Relaxed structures: HfSnS4

Biaxial strain was applied to HfSnS4 in the (0001) plane. Positive strain is tensile. The atoms and the rest of the lattice relaxed, so that the only stress is the imposed one.

HfSnS4 (P-3m1), -0.8% biaxial strain in the (0001) plane, relaxed in PBE+D3(BJ) (VASP):
{"group": "P-3m1", "cell": {"a": 3.602, "c": 11.625}, "sites": [["Hf", "1a", 0, 0, 0], ["S", "2d", "1/3", "2/3", 0.125], ["S", "2d", "1/3", "2/3", 0.629], ["Sn", "1b", 0, 0, 0.5]]}

HfSnS4 (P-3m1), +0.8% biaxial strain in the (0001) plane, relaxed in PBE+D3(BJ) (VASP):
{"group": "P-3m1", "cell": {"a": 3.66, "c": 11.524}, "sites": [["Hf", "1a", 0, 0, 0], ["S", "2d", "1/3", "2/3", 0.1238], ["S", "2d", "1/3", "2/3", 0.6284], ["Sn", "1b", 0, 0, 0.5]]}

HfSnS4 (P-3m1), +1.6% biaxial strain in the (0001) plane, relaxed in PBE+D3(BJ) (VASP):
{"group": "P-3m1", "cell": {"a": 3.69, "c": 11.471}, "sites": [["Hf", "1a", 0, 0, 0], ["S", "2d", "1/3", "2/3", 0.1231], ["S", "2d", "1/3", "2/3", 0.6281], ["Sn", "1b", 0, 0, 0.5]]}

HfSnS4 (P-3m1), +1.6% biaxial strain in the (0001) plane, other dimensions held, relaxed in PBE+D3(BJ) (VASP):
{"group": "P-3m1", "cell": {"a": 3.69, "c": 11.576}, "sites": [["Hf", "1a", 0, 0, 0], ["S", "2d", "1/3", "2/3", 0.1221], ["S", "2d", "1/3", "2/3", 0.6271], ["Sn", "1b", 0, 0, 0.5]]}
